Relaxed structures: MnFe8Pt3

In MnFe8Pt3, every Mn atom was replaced by Co, Ni or Pd. Each began in the structure of MnFe8Pt3, and the atoms and the lattice relaxed within its symmetry.

MnFe8Pt3 (P2/m), spin-polarized, not the ground state, relaxed in r2SCAN (doubtful: it relaxed to a cell whose proportions differ from the given one's by over 8%):
{"group": "P2/m", "cell": {"a": 5.234, "b": 3.968, "c": 7.776, "beta": 99.47}, "sites": [["Fe", "1a", 0, 0, 0], ["Fe", "1h", 0.5, 0.5, 0.5], ["Fe", "2m", 0.3239, 0, 0.6677], ["Fe", "2n", 0.1624, 0.5, 0.8423], ["Fe", "2n", 0.3379, 0.5, 0.1672], ["Mn", "1f", 0, 0.5, 0.5], ["Pt", "1d", 0.5, 0, 0], ["Pt", "2m", 0.175, 0, 0.3303]]}

MnFe8Pt3 (P2/m), spin-polarized, not the ground state, relaxed in HSE06 (doubtful):
{"group": "P2/m", "cell": {"a": 5.585, "b": 3.803, "c": 8.343, "beta": 109.36}, "sites": [["Fe", "1a", 0, 0, 0], ["Fe", "1f", 0, 0.5, 0.5], ["Fe", "2m", 0.3479, 0, 0.6754], ["Fe", "2n", 0.1678, 0.5, 0.8288], ["Fe", "2n", 0.3181, 0.5, 0.1517], ["Mn", "1h", 0.5, 0.5, 0.5], ["Pt", "1d", 0.5, 0, 0], ["Pt", "2m", 0.1588, 0, 0.3353]]}

NiFe8Pt3 (P2/m), spin-polarized, relaxed in HISS:
{"group": "P2/m", "cell": {"a": 5.297, "b": 3.805, "c": 8.419, "beta": 102.89}, "sites": [["Fe", "1a", 0, 0, 0], ["Fe", "1f", 0, 0.5, 0.5], ["Fe", "2m", 0.3365, 0, 0.6585], ["Fe", "2n", 0.1622, 0.5, 0.8365], ["Fe", "2n", 0.3456, 0.5, 0.1739], ["Ni", "1h", 0.5, 0.5, 0.5], ["Pt", "1d", 0.5, 0, 0], ["Pt", "2m", 0.1605, 0, 0.3302]]}

NiFe8Pt3 (P2/m), spin-polarized, relaxed in HSE06:
{"group": "P2/m", "cell": {"a": 5.242, "b": 3.789, "c": 8.485, "beta": 105.75}, "sites": [["Fe", "1a", 0, 0, 0], ["Fe", "1f", 0, 0.5, 0.5], ["Fe", "2m", 0.3332, 0, 0.6597], ["Fe", "2n", 0.1543, 0.5, 0.8378], ["Fe", "2n", 0.3531, 0.5, 0.1776], ["Ni", "1h", 0.5, 0.5, 0.5], ["Pt", "1d", 0.5, 0, 0], ["Pt", "2m", 0.165, 0, 0.3326]]}

PdFe8Pt3 (P2/m), spin-polarized, relaxed in r2SCAN:
{"group": "P2/m", "cell": {"a": 5.271, "b": 3.785, "c": 8.344, "beta": 105.44}, "sites": [["Fe", "1a", 0, 0, 0], ["Fe", "1f", 0, 0.5, 0.5], ["Fe", "2m", 0.3147, 0, 0.6634], ["Fe", "2n", 0.1515, 0.5, 0.843], ["Fe", "2n", 0.3584, 0.5, 0.1721], ["Pd", "1h", 0.5, 0.5, 0.5], ["Pt", "1d", 0.5, 0, 0], ["Pt", "2m", 0.17, 0, 0.3254]]}

PdFe8Pt3 (P2/m), spin-polarized, relaxed in HSE06:
{"group": "P2/m", "cell": {"a": 5.299, "b": 3.842, "c": 8.522, "beta": 105.64}, "sites": [["Fe", "1a", 0, 0, 0], ["Fe", "1f", 0, 0.5, 0.5], ["Fe", "2m", 0.3294, 0, 0.6623], ["Fe", "2n", 0.1511, 0.5, 0.8389], ["Fe", "2n", 0.3561, 0.5, 0.1725], ["Pd", "1h", 0.5, 0.5, 0.5], ["Pt", "1d", 0.5, 0, 0], ["Pt", "2m", 0.1597, 0, 0.3266]]}
